Relaxed structures: Rh2CuGe

One point defect at a time was put into Rh2CuGe: Ge vacancy; Cu-on-Ge antisite; N interstitial. The perfect cell has 32 atoms. Its lattice was held, and the atoms relaxed.

Rh2CuGe (Fm-3m), relaxed in PBEsol:
{"group": "Fm-3m", "cell": {"a": 5.91}, "sites": [["Cu", "4a", 0, 0, 0], ["Ge", "4b", 0, 0, 0.5], ["Rh", "8c", 0.25, 0.25, 0.25]]}

A neutral Ge vacancy in Rh2CuGe (Fm-3m), 32-atom cell, relaxed in r2SCAN:
{"group": "Fm-3m", "cell": {"a": 11.865}, "sites": [["Cu", "8c", 0.25, 0.25, 0.25], ["Cu", "24e", 0, 0, 0.256], ["Ge", "4a", 0, 0, 0], ["Ge", "24d", 0, 0.25, 0.25], ["Rh", "32f", 0.124, 0.124, 0.124], ["Rh", "32f", 0.1266, 0.1266, 0.3734]]}

A neutral Ge vacancy in Rh2CuGe (Fm-3m), 32-atom cell, relaxed in PBEsol:
{"group": "Fm-3m", "cell": {"a": 11.821}, "sites": [["Cu", "8c", 0.25, 0.25, 0.25], ["Cu", "24e", 0, 0, 0.2554], ["Ge", "4a", 0, 0, 0], ["Ge", "24d", 0, 0.25, 0.25], ["Rh", "32f", 0.1242, 0.1242, 0.1242], ["Rh", "32f", 0.1261, 0.1261, 0.3739]]}

A neutral Cu-on-Ge antisite in Rh2CuGe (Fm-3m), 32-atom cell, relaxed in r2SCAN:
{"group": "Fm-3m", "cell": {"a": 11.865}, "sites": [["Cu", "4b", 0, 0, 0.5], ["Cu", "8c", 0.25, 0.25, 0.25], ["Cu", "24e", 0, 0, 0.2561], ["Ge", "4a", 0, 0, 0], ["Ge", "24d", 0, 0.25, 0.25], ["Rh", "32f", 0.1238, 0.1238, 0.1238], ["Rh", "32f", 0.1276, 0.1276, 0.3724]]}

A neutral Cu-on-Ge antisite in Rh2CuGe (Fm-3m), 32-atom cell, relaxed in PBEsol:
{"group": "Fm-3m", "cell": {"a": 11.821}, "sites": [["Cu", "4b", 0, 0, 0.5], ["Cu", "8c", 0.25, 0.25, 0.25], ["Cu", "24e", 0, 0, 0.2558], ["Ge", "4a", 0, 0, 0], ["Ge", "24d", 0, 0.25, 0.25], ["Rh", "32f", 0.1239, 0.1239, 0.1239], ["Rh", "32f", 0.1274, 0.1274, 0.3726]]}

A neutral N interstitial in Rh2CuGe (Fm-3m), 32-atom cell, relaxed in r2SCAN:
{"group": "I4mm", "cell": {"a": 8.389, "c": 11.865}, "sites": [["Cu", "2a", 0, 0, 0.0045], ["Cu", "2a", 0, 0, 0.4835], ["Cu", "4b", 0, 0.5, 0.0044], ["Cu", "8c", 0.2481, 0.2481, 0.7504], ["Ge", "2a", 0, 0, 0.2514], ["Ge", "2a", 0, 0, 0.7957], ["Ge", "4b", 0, 0.5, 0.2482], ["Ge", "8c", 0.2487, 0.2487, 0.9989], ["N", "2a", 0, 0, 0.6429], ["Rh", "8d", 0, 0.2498, 0.1267], ["Rh", "8d", 0, 0.252, 0.6231], ["Rh", "8d", 0, 0.2547, 0.3735], ["Rh", "8d", 0, 0.2581, 0.8785]]}

A neutral N interstitial in Rh2CuGe (Fm-3m), 32-atom cell, relaxed in PBEsol:
{"group": "I4mm", "cell": {"a": 8.359, "c": 11.821}, "sites": [["Cu", "2a", 0, 0, 0.0041], ["Cu", "2a", 0, 0, 0.4837], ["Cu", "4b", 0, 0.5, 0.0047], ["Cu", "8c", 0.2477, 0.2477, 0.7505], ["Ge", "2a", 0, 0, 0.2515], ["Ge", "2a", 0, 0, 0.7962], ["Ge", "4b", 0, 0.5, 0.2478], ["Ge", "8c", 0.2488, 0.2488, 0.9989], ["N", "2a", 0, 0, 0.6426], ["Rh", "8d", 0, 0.2496, 0.1268], ["Rh", "8d", 0, 0.2512, 0.6231], ["Rh", "8d", 0, 0.2547, 0.3734], ["Rh", "8d", 0, 0.2589, 0.8786]]}
